Relaxed structures: Zr3Pd4As4

In Zr3Pd4As4, a fraction x of the As atoms was replaced by Bi. Every composition used one cell of 11 atoms with 4 of these sites, and the atoms and the lattice relaxed.

Zr3Pd4As4 (I-42m), relaxed in r2SCAN+SOC (our DFT code):
{"group": "I-42m", "cell": {"a": 6.102, "c": 11.981}, "sites": [["As", "4c", 0, 0.5, 0], ["As", "4e", 0, 0, 0.2525], ["Pd", "8i", 0.2496, 0.2496, 0.3741], ["Zr", "2a", 0, 0, 0], ["Zr", "4d", 0, 0.5, 0.25]]}

Zr3Pd4As4 (I-42m), relaxed in HISS (our DFT code):
{"group": "I-42m", "cell": {"a": 6.068, "c": 11.894}, "sites": [["As", "4c", 0, 0.5, 0], ["As", "4e", 0, 0, 0.2502], ["Pd", "8i", 0.2465, 0.2465, 0.3748], ["Zr", "2a", 0, 0, 0], ["Zr", "4d", 0, 0.5, 0.25]]}

Zr3Pd4As4 (I-42m), relaxed in LDA (SIESTA):
{"group": "I-42m", "cell": {"a": 6.034, "c": 11.869}, "sites": [["As", "4c", 0, 0.5, 0], ["As", "4e", 0, 0, 0.2531], ["Pd", "8i", 0.2498, 0.2498, 0.3744], ["Zr", "2a", 0, 0, 0], ["Zr", "4d", 0, 0.5, 0.25]]}

Zr3Pd4BiAs3 (I222), relaxed in PBEsol (our DFT code):
{"group": "I222", "cell": {"a": 5.948, "b": 6.246, "c": 12.37}, "sites": [["As", "2b", 0, 0.5, 0.5], ["As", "4i", 0, 0, 0.2532], ["Bi", "2d", 0, 0.5, 0], ["Pd", "8k", 0.2464, 0.2609, 0.6308], ["Zr", "2a", 0, 0, 0], ["Zr", "4j", 0, 0.5, 0.2498]]}

Zr3Pd4BiAs3 (I222), relaxed in HSE06 (our DFT code):
{"group": "I222", "cell": {"a": 5.966, "b": 6.278, "c": 12.402}, "sites": [["As", "2b", 0, 0.5, 0.5], ["As", "4i", 0, 0, 0.2515], ["Bi", "2d", 0, 0.5, 0], ["Pd", "8k", 0.2453, 0.2592, 0.6306], ["Zr", "2a", 0, 0, 0], ["Zr", "4j", 0, 0.5, 0.25]]}

Zr3Pd4Bi2As2 (I-42m), relaxed in PBEsol (our DFT code):
{"group": "I-42m", "cell": {"a": 6.365, "c": 11.798}, "sites": [["As", "4c", 0, 0.5, 0], ["Bi", "4e", 0, 0, 0.2687], ["Pd", "8i", 0.2398, 0.2398, 0.8804], ["Zr", "2a", 0, 0, 0], ["Zr", "4d", 0, 0.5, 0.25]]}

Zr3Pd4Bi2As2 (I-42m), relaxed in r2SCAN+SOC (our DFT code):
{"group": "I-42m", "cell": {"a": 6.423, "c": 11.846}, "sites": [["As", "4c", 0, 0.5, 0], ["Bi", "4e", 0, 0, 0.2691], ["Pd", "8i", 0.2392, 0.2392, 0.8798], ["Zr", "2a", 0, 0, 0], ["Zr", "4d", 0, 0.5, 0.25]]}

Zr3Pd4Bi2As2 (I-42m), relaxed in HISS (our DFT code):
{"group": "I-42m", "cell": {"a": 6.379, "c": 11.804}, "sites": [["As", "4c", 0, 0.5, 0], ["Bi", "4e", 0, 0, 0.2662], ["Pd", "8i", 0.2417, 0.2417, 0.8806], ["Zr", "2a", 0, 0, 0], ["Zr", "4d", 0, 0.5, 0.25]]}

Zr3Pd4Bi2As2 (I-42m), relaxed in HSE06 (our DFT code):
{"group": "I-42m", "cell": {"a": 6.392, "c": 11.835}, "sites": [["As", "4c", 0, 0.5, 0], ["Bi", "4e", 0, 0, 0.2673], ["Pd", "8i", 0.2407, 0.2407, 0.8803], ["Zr", "2a", 0, 0, 0], ["Zr", "4d", 0, 0.5, 0.25]]}

Zr3Pd4Bi2As2 (I-42m), relaxed in LDA (SIESTA):
{"group": "I-42m", "cell": {"a": 6.347, "c": 11.733}, "sites": [["As", "4c", 0, 0.5, 0], ["Bi", "4e", 0, 0, 0.2695], ["Pd", "8i", 0.2391, 0.2391, 0.8804], ["Zr", "2a", 0, 0, 0], ["Zr", "4d", 0, 0.5, 0.25]]}

Zr3Pd4Bi3As (I222), relaxed in PBEsol (our DFT code):
{"group": "I222", "cell": {"a": 6.319, "b": 6.465, "c": 12.253}, "sites": [["As", "2b", 0, 0.5, 0.5], ["Bi", "2d", 0, 0.5, 0], ["Bi", "4i", 0, 0, 0.2676], ["Pd", "8k", 0.2463, 0.2282, 0.8759], ["Zr", "2a", 0, 0, 0], ["Zr", "4j", 0, 0.5, 0.2521]]}

Zr3Pd4Bi3As (I222), relaxed in HSE06 (our DFT code):
{"group": "I222", "cell": {"a": 6.343, "b": 6.489, "c": 12.293}, "sites": [["As", "2b", 0, 0.5, 0.5], ["Bi", "2d", 0, 0.5, 0], ["Bi", "4i", 0, 0, 0.2658], ["Pd", "8k", 0.2472, 0.2299, 0.876], ["Zr", "2a", 0, 0, 0], ["Zr", "4j", 0, 0.5, 0.2523]]}

Zr3Pd4Bi4 (I-42m), relaxed in PBEsol (our DFT code):
{"group": "I-42m", "cell": {"a": 6.431, "c": 12.631}, "sites": [["Bi", "4c", 0, 0.5, 0], ["Bi", "4e", 0, 0, 0.2678], ["Pd", "8i", 0.2343, 0.2343, 0.8704], ["Zr", "2a", 0, 0, 0], ["Zr", "4d", 0, 0.5, 0.25]]}

Zr3Pd4Bi4 (I-42m), relaxed in r2SCAN+SOC (our DFT code):
{"group": "I-42m", "cell": {"a": 6.482, "c": 12.715}, "sites": [["Bi", "4c", 0, 0.5, 0], ["Bi", "4e", 0, 0, 0.2677], ["Pd", "8i", 0.234, 0.234, 0.8701], ["Zr", "2a", 0, 0, 0], ["Zr", "4d", 0, 0.5, 0.25]]}

Zr3Pd4Bi4 (I-42m), relaxed in HISS (our DFT code):
{"group": "I-42m", "cell": {"a": 6.439, "c": 12.647}, "sites": [["Bi", "4c", 0, 0.5, 0], ["Bi", "4e", 0, 0, 0.2647], ["Pd", "8i", 0.2367, 0.2367, 0.8708], ["Zr", "2a", 0, 0, 0], ["Zr", "4d", 0, 0.5, 0.25]]}

Zr3Pd4Bi4 (I-42m), relaxed in HSE06 (our DFT code):
{"group": "I-42m", "cell": {"a": 6.453, "c": 12.674}, "sites": [["Bi", "4c", 0, 0.5, 0], ["Bi", "4e", 0, 0, 0.2659], ["Pd", "8i", 0.2357, 0.2357, 0.8706], ["Zr", "2a", 0, 0, 0], ["Zr", "4d", 0, 0.5, 0.25]]}

Zr3Pd4Bi4 (I-42m), relaxed in LDA (SIESTA):
{"group": "I-42m", "cell": {"a": 6.409, "c": 12.572}, "sites": [["Bi", "4c", 0, 0.5, 0], ["Bi", "4e", 0, 0, 0.2685], ["Pd", "8i", 0.2337, 0.2337, 0.8704], ["Zr", "2a", 0, 0, 0], ["Zr", "4d", 0, 0.5, 0.25]]}
